Computed properties of Nb4CoPt3Al4 (Pm)

Nb4CoPt3Al4 was built from NbCoGe (Pnma) by replacing 75% of the Co by Pt in an ordered pattern, then replacing Ge by Al.

Method
We optimised the atoms and lattice with plane-wave r2SCAN in VASP, keeping the symmetry. For comparison we relaxed it with PBEsol (VASP) and the machine-learned potential MACE-MPA-0.

Computing times, on virtual CPUs of a shared Intel Xeon server
Method | k-points | One run
r2SCAN (VASP) | 5×8×4 | not given
r2SCAN (GPAW) | 5×8×4 | 9.7 min on 8 CPUs
PBEsol (VASP) | 5×8×4 | not given
MACE-MPA-0 | n/a | under 1 s on 1 CPU
One run is the wall time to compute the 12-atom cell from scratch, at fixed geometry with those k-points, plus any analysis of its bands, orbitals and charges, which differs between methods.

The properties listed below are for a state with no moment on Co. The density of states is a broadened average over interpolated bands, and can be 20% or more from the value at the Fermi level itself.

Structure
data_Nb4CoPt3Al4
_symmetry_space_group_name_H-M 'Pm'
_symmetry_Int_Tables_number 6
_cell_length_a 6.586
_cell_length_b 3.768
_cell_length_c 7.475
_cell_angle_alpha 90
_cell_angle_beta 90.63
_cell_angle_gamma 90
loop_
_atom_site_label
_atom_site_fract_x
_atom_site_fract_y
_atom_site_fract_z
Pt1 0.6459 0.5 0.9358
Co1 0.3576 0 0.0654
Pt2 0.8515 0 0.4345
Pt3 0.1506 0.5 0.5679
Al1 0.7717 0.5 0.6269
Al2 0.2265 0 0.3624
Al3 0.7206 0 0.127
Al4 0.2793 0.5 0.8856
Nb1 0.5166 0.5 0.3236
Nb2 0.4704 0 0.6686
Nb3 0.9825 0 0.8393
Nb4 0.0271 0.5 0.163

Properties
Formation energy (eV/atom): r2SCAN gives −0.630, PBEsol gives −0.575, MACE-MPA-0 gives −0.577
Volume per atom (Å³): r2SCAN gives 15.46, PBEsol gives 15.24, MACE-MPA-0 gives 15.74
Bulk modulus (GPa): MACE-MPA-0 gives 194
Density of states within 0.4 eV of E_F (states/eV per atom): r2SCAN gives 0.56, PBEsol gives 0.63

It has no band gap in r2SCAN, and the states at the Fermi level are mainly Nb d and Co d.

Stability
At 0 K, MACE-MPA-0 finds no imaginary vibration in a supercell of 48 atoms.